Relaxed structures: VAl3

In VAl3, one Al atom in 27 (site 1 of 2) was replaced by Ga or Pb. All runs used one cell of 36 atoms, in which the atoms and the lattice relaxed.

VAl3 (I4/mmm), relaxed in BEEF-vdW (VASP):
{"group": "I4/mmm", "cell": {"a": 3.763, "c": 8.297}, "sites": [["Al", "2b", 0, 0, 0.5], ["Al", "4d", 0, 0.5, 0.25], ["V", "2a", 0, 0, 0]]}

VAl3 (I4/mmm), relaxed in r2SCAN+SOC (our DFT code):
{"group": "I4/mmm", "cell": {"a": 3.744, "c": 8.241}, "sites": [["Al", "2b", 0, 0, 0.5], ["Al", "4d", 0, 0.5, 0.25], ["V", "2a", 0, 0, 0]]}

Ga substituting for Al (site 1 of 2) in VAl3 (I4/mmm), 1 in 27, relaxed in r2SCAN (our DFT code):
{"group": "I4/mmm", "cell": {"a": 11.227, "c": 8.247}, "sites": [["Al", "4d", 0, 0.5, 0.25], ["Al", "8h", 0.1668, 0.1668, 0.5], ["Al", "8i", 0, 0.3331, 0], ["Al", "16k", 0.1667, 0.3333, 0.25], ["Al", "16n", 0, 0.1668, 0.2508], ["Ga", "2a", 0, 0, 0], ["V", "2b", 0, 0, 0.5], ["V", "8h", 0.166, 0.166, 0], ["V", "8j", 0, 0.3335, 0.5]]}

Ga substituting for Al (site 1 of 2) in VAl3 (I4/mmm), 1 in 27, relaxed in PBEsol (our DFT code):
{"group": "I4/mmm", "cell": {"a": 11.208, "c": 8.253}, "sites": [["Al", "4d", 0, 0.5, 0.25], ["Al", "8h", 0.1668, 0.1668, 0], ["Al", "8j", 0, 0.3331, 0.5], ["Al", "16k", 0.1667, 0.3333, 0.25], ["Al", "16n", 0, 0.1667, 0.2493], ["Ga", "2b", 0, 0, 0.5], ["V", "2a", 0, 0, 0], ["V", "8h", 0.1659, 0.1659, 0.5], ["V", "8i", 0, 0.3335, 0]]}

Ga substituting for Al (site 1 of 2) in VAl3 (I4/mmm), 1 in 27, relaxed in BEEF-vdW (VASP):
{"group": "I4/mmm", "cell": {"a": 11.286, "c": 8.306}, "sites": [["Al", "4d", 0, 0.5, 0.25], ["Al", "8h", 0.1669, 0.1669, 0], ["Al", "8j", 0, 0.3331, 0.5], ["Al", "16k", 0.1667, 0.3333, 0.25], ["Al", "16n", 0, 0.1669, 0.2489], ["Ga", "2b", 0, 0, 0.5], ["V", "2a", 0, 0, 0], ["V", "8h", 0.1662, 0.1662, 0.5], ["V", "8i", 0, 0.3336, 0]]}

Ga substituting for Al (site 1 of 2) in VAl3 (I4/mmm), 1 in 27, relaxed in r2SCAN+SOC (our DFT code):
{"group": "I4/mmm", "cell": {"a": 11.227, "c": 8.247}, "sites": [["Al", "4d", 0, 0.5, 0.25], ["Al", "8h", 0.1668, 0.1668, 0], ["Al", "8j", 0, 0.3331, 0.5], ["Al", "16k", 0.1667, 0.3333, 0.25], ["Al", "16n", 0, 0.1668, 0.2492], ["Ga", "2b", 0, 0, 0.5], ["V", "2a", 0, 0, 0], ["V", "8h", 0.166, 0.166, 0.5], ["V", "8i", 0, 0.3335, 0]]}

Ga substituting for Al (site 1 of 2) in VAl3 (I4/mmm), 1 in 27, relaxed in HSE06 (our DFT code):
{"group": "I4/mmm", "cell": {"a": 11.2, "c": 8.251}, "sites": [["Al", "4d", 0, 0.5, 0.25], ["Al", "8h", 0.1668, 0.1668, 0], ["Al", "8j", 0, 0.3332, 0.5], ["Al", "16k", 0.1667, 0.3333, 0.25], ["Al", "16n", 0, 0.1668, 0.2492], ["Ga", "2b", 0, 0, 0.5], ["V", "2a", 0, 0, 0], ["V", "8h", 0.1662, 0.1662, 0.5], ["V", "8i", 0, 0.3335, 0]]}

Pb substituting for Al (site 1 of 2) in VAl3 (I4/mmm), 1 in 27, relaxed in r2SCAN (our DFT code):
{"group": "I4/mmm", "cell": {"a": 11.317, "c": 8.298}, "sites": [["Al", "4d", 0, 0.5, 0.25], ["Al", "8h", 0.1672, 0.1672, 0], ["Al", "8j", 0, 0.3334, 0.5], ["Al", "16k", 0.1668, 0.3332, 0.25], ["Al", "16n", 0, 0.1706, 0.2418], ["Pb", "2b", 0, 0, 0.5], ["V", "2a", 0, 0, 0], ["V", "8h", 0.1696, 0.1696, 0.5], ["V", "8i", 0, 0.3338, 0]]}

Pb substituting for Al (site 1 of 2) in VAl3 (I4/mmm), 1 in 27, relaxed in PBEsol (our DFT code):
{"group": "I4/mmm", "cell": {"a": 11.292, "c": 8.307}, "sites": [["Al", "4d", 0, 0.5, 0.25], ["Al", "8h", 0.1671, 0.1671, 0], ["Al", "8j", 0, 0.3333, 0.5], ["Al", "16k", 0.1668, 0.3332, 0.25], ["Al", "16n", 0, 0.1705, 0.2419], ["Pb", "2b", 0, 0, 0.5], ["V", "2a", 0, 0, 0], ["V", "8h", 0.1698, 0.1698, 0.5], ["V", "8i", 0, 0.3338, 0]]}

Pb substituting for Al (site 1 of 2) in VAl3 (I4/mmm), 1 in 27, relaxed in BEEF-vdW (VASP):
{"group": "I4/mmm", "cell": {"a": 11.376, "c": 8.362}, "sites": [["Al", "4d", 0, 0.5, 0.25], ["Al", "8h", 0.1671, 0.1671, 0.5], ["Al", "8i", 0, 0.3333, 0], ["Al", "16k", 0.1668, 0.3332, 0.25], ["Al", "16n", 0, 0.1708, 0.2585], ["Pb", "2a", 0, 0, 0], ["V", "2b", 0, 0, 0.5], ["V", "8h", 0.1701, 0.1701, 0], ["V", "8j", 0, 0.3339, 0.5]]}

Pb substituting for Al (site 1 of 2) in VAl3 (I4/mmm), 1 in 27, relaxed in r2SCAN+SOC (our DFT code):
{"group": "I4/mmm", "cell": {"a": 11.314, "c": 8.297}, "sites": [["Al", "4d", 0, 0.5, 0.25], ["Al", "8h", 0.1672, 0.1672, 0], ["Al", "8j", 0, 0.3334, 0.5], ["Al", "16k", 0.1668, 0.3332, 0.25], ["Al", "16n", 0, 0.1706, 0.2418], ["Pb", "2b", 0, 0, 0.5], ["V", "2a", 0, 0, 0], ["V", "8h", 0.1695, 0.1695, 0.5], ["V", "8i", 0, 0.3338, 0]]}

Pb substituting for Al (site 1 of 2) in VAl3 (I4/mmm), 1 in 27, relaxed in HSE06 (our DFT code):
{"group": "I4/mmm", "cell": {"a": 11.29, "c": 8.294}, "sites": [["Al", "4d", 0, 0.5, 0.25], ["Al", "8h", 0.1673, 0.1673, 0], ["Al", "8j", 0, 0.3335, 0.5], ["Al", "16k", 0.1668, 0.3332, 0.25], ["Al", "16n", 0, 0.1706, 0.2418], ["Pb", "2b", 0, 0, 0.5], ["V", "2a", 0, 0, 0], ["V", "8h", 0.1694, 0.1694, 0.5], ["V", "8i", 0, 0.3337, 0]]}
